Relaxed structures: CsIO3

In CsIO3, one O atom in 18 (5-fold site) was replaced by N or S. All runs used one cell of 30 atoms, in which the atoms and the lattice relaxed.

N substituting for O (5-fold site) in CsIO3 (Pmn21), 1 in 18, spin-polarized, relaxed in HSE06:
30
Lattice="-6.7239 -4.6997 -0.0069 -0.013 4.7079 -6.7584 6.7409 -4.7346 -6.7642" pbc="T T T"
N 1.424 -2.458 -11.46
O 5.366 -2.424 -11.416
I 0.028 -6.957 -10.289
I -0.052 -2.261 -10.277
Cs 3.36 -0.035 -10.143
O 0.035 -5.174 -10.031
O -0.014 -0.464 -10.038
O 2.001 -7.034 -8.049
O -1.972 -2.293 -8.02
O 1.978 -2.329 -8.012
O 4.753 -2.323 -8.019
O 1.976 2.408 -8.031
I -3.367 -2.459 -6.895
I 3.367 -2.492 -6.881
Cs -0.013 -4.681 -6.818
Cs 0.004 0.01 -6.802
O -3.352 0.46 -6.653
O 3.371 -4.274 -6.626
O -3.369 -4.242 -6.645
O -5.325 -2.394 -4.657
O -1.39 -2.416 -4.66
O 1.383 -2.427 -4.662
O -1.474 -7.088 -4.619
I -0.002 -2.256 -3.526
Cs -3.37 -4.73 -3.42
Cs -3.323 -0.023 -3.403
O 0.002 -0.474 -3.269
O -1.969 -2.303 -1.305
I -3.348 -2.467 -0.157
Cs -0.004 0.006 -0.062

N substituting for O (5-fold site) in CsIO3 (Pmn21), 1 in 18, spin-polarized, relaxed in PBEsol (doubtful: it relaxed to a cell whose proportions differ from the given one's by over 8%):
30
Lattice="-6.5602 -4.5562 -0.0238 -0.0256 4.5582 -6.5792 6.5526 -4.5799 -6.569" pbc="T T T"
N 1.434 -2.386 -11.185
O 5.158 -2.331 -11.135
I -0.003 -6.736 -9.998
I -0.068 -2.232 -9.998
O 0.022 -4.913 -9.772
O 0.041 -0.393 -9.831
Cs 3.247 -0.037 -9.827
O 1.869 -6.804 -7.889
O -1.91 -2.205 -7.85
O 1.856 -2.254 -7.813
O 4.662 -2.247 -7.839
O 1.845 2.324 -7.841
I -3.317 -2.374 -6.695
I 3.267 -2.403 -6.662
Cs 6.531 -4.573 -6.598
Cs -0.031 -4.547 -6.585
Cs -0.021 0.003 -6.596
O -3.3 -4.188 -6.457
O 3.273 -4.219 -6.423
O -3.338 0.372 -6.438
O -5.154 -2.336 -4.586
O -1.408 -2.328 -4.576
O 1.396 -2.318 -4.564
O -1.498 -6.889 -4.547
I -0.01 -2.184 -3.408
Cs -3.291 -4.579 -3.301
Cs -3.253 -0.006 -3.273
O -0.016 -0.372 -3.143
O -1.886 -2.268 -1.306
I -3.297 -2.376 -0.137

N substituting for O (5-fold site) in CsIO3 (Pmn21), 1 in 18, spin-polarized, relaxed in r2SCAN:
30
Lattice="-6.6619 -4.6522 -0.0076 -0.0094 4.6542 -6.6578 6.677 -4.6853 -6.6702" pbc="T T T"
N 1.446 -2.449 -11.301
O 5.296 -2.406 -11.273
I 0.026 -6.896 -10.132
I -0.043 -2.258 -10.115
Cs 3.334 -0.035 -9.968
O 0.041 -5.095 -9.898
O 0.008 -0.442 -9.911
O 1.962 -6.95 -7.963
O -1.942 -2.259 -7.923
O 1.937 -2.301 -7.911
O 4.723 -2.292 -7.929
O 1.933 2.385 -7.928
I 3.336 -2.459 -6.77
I -3.34 -2.429 -6.78
Cs -0.012 -4.644 -6.686
Cs 0.005 0.005 -6.679
O 3.343 -4.259 -6.532
O -3.334 -4.228 -6.548
O -3.333 0.426 -6.548
O -1.475 -7.024 -4.577
O -5.259 -2.388 -4.608
O -1.39 -2.398 -4.615
O 1.394 -2.401 -4.612
I 0.001 -2.24 -3.464
Cs -3.335 -4.682 -3.346
Cs -3.296 -0.02 -3.327
O -0.001 -0.443 -3.218
O -1.933 -2.287 -1.31
I -3.32 -2.432 -0.145
Cs -0.012 0.007 -0.037

S substituting for O (5-fold site) in CsIO3 (Pmn21), 1 in 18, relaxed in HSE06:
30
Lattice="-6.8322 -4.7563 0.0874 0.097 4.7446 -6.9021 6.9399 -4.783 -7.0243" pbc="T T T"
S 1.645 -2.41 -11.856
O 5.587 -2.451 -11.767
I 0.154 -7.011 -10.569
I -0.044 -2.25 -10.349
Cs 3.608 0.015 -10.338
O 0.08 -5.252 -10.215
O -0.048 -0.478 -10.011
O 2.132 -2.377 -8.204
O 4.923 -2.335 -8.223
O 2.16 2.446 -8.234
O -1.894 -2.405 -8.1
I 3.538 -2.559 -7.098
Cs 0.09 -4.691 -7.046
I -3.308 -2.5 -6.991
O 3.575 -4.344 -6.878
Cs 0.148 -0.014 -6.899
O -3.152 0.452 -6.882
O -3.374 -4.272 -6.693
O 1.418 -2.531 -4.785
O -1.358 -2.487 -4.733
O -5.414 -2.309 -4.705
O -1.591 -7.144 -4.508
I 0.055 -2.321 -3.631
Cs -3.441 -4.769 -3.48
O 0.081 -0.534 -3.404
Cs -3.251 -0.102 -3.446
O -4.625 -2.371 -1.429
O -1.852 -2.307 -1.332
I -3.275 -2.515 -0.249
Cs 0.032 -0.051 -0.182

S substituting for O (5-fold site) in CsIO3 (Pmn21), 1 in 18, relaxed in PBEsol (doubtful: it relaxed to a cell whose proportions differ from the given one's by over 8%):
30
Lattice="-6.6512 -4.6087 0.0868 0.0944 4.6003 -6.6891 6.7733 -4.6566 -6.8204" pbc="T T T"
S 1.719 -2.357 -11.508
O 5.417 -2.394 -11.469
I 0.175 -6.827 -10.232
I -0.02 -2.192 -10.024
Cs 3.528 0.016 -9.981
O 0.116 -5.032 -9.906
O -0.016 -0.383 -9.722
O 2.016 -2.32 -7.994
O 4.839 -2.289 -8.024
O 2.035 2.357 -8.013
O -1.805 -2.294 -7.91
I 3.441 -2.492 -6.864
Cs 0.079 -4.577 -6.779
I -3.22 -2.415 -6.758
Cs 0.147 -0.017 -6.652
O 3.476 -4.307 -6.644
O -3.102 0.349 -6.625
O -3.251 -4.224 -6.495
O 1.46 -2.438 -4.664
O -1.346 -2.404 -4.647
O -5.204 -2.267 -4.588
O -1.545 -6.932 -4.473
I 0.068 -2.25 -3.497
Cs -3.336 -4.625 -3.341
O 0.081 -0.432 -3.273
Cs -3.158 -0.102 -3.295
O -4.591 -2.301 -1.393
O -1.781 -2.28 -1.353
I -3.203 -2.443 -0.212
Cs 0.01 -0.036 -0.114

S substituting for O (5-fold site) in CsIO3 (Pmn21), 1 in 18, relaxed in r2SCAN:
30
Lattice="-6.7574 -4.7003 0.0796 0.0892 4.6893 -6.777 6.8701 -4.7451 -6.9023" pbc="T T T"
O 5.517 -2.455 -11.589
S 1.689 -2.401 -11.64
I 0.157 -6.965 -10.372
I -0.036 -2.234 -10.162
O 0.098 -5.183 -10.058
Cs 3.576 0.017 -10.112
O -0.045 -0.443 -9.852
O 2.075 -2.35 -8.079
O 4.878 -2.319 -8.11
O 2.086 2.416 -8.09
O -1.882 -2.327 -7.99
I 3.49 -2.533 -6.962
Cs 0.069 -4.648 -6.889
I -3.289 -2.461 -6.853
O 3.524 -4.333 -6.753
Cs 0.139 -0.017 -6.746
O -3.153 0.407 -6.744
O -3.318 -4.256 -6.598
O -1.333 -2.47 -4.691
O 1.455 -2.497 -4.713
O -5.327 -2.324 -4.635
O -1.555 -7.074 -4.497
I 0.072 -2.302 -3.556
Cs -3.394 -4.721 -3.397
Cs -3.207 -0.112 -3.357
O 0.082 -0.499 -3.339
O -4.623 -2.338 -1.409
O -1.833 -2.318 -1.361
I -3.248 -2.491 -0.238
Cs 0.003 -0.045 -0.128
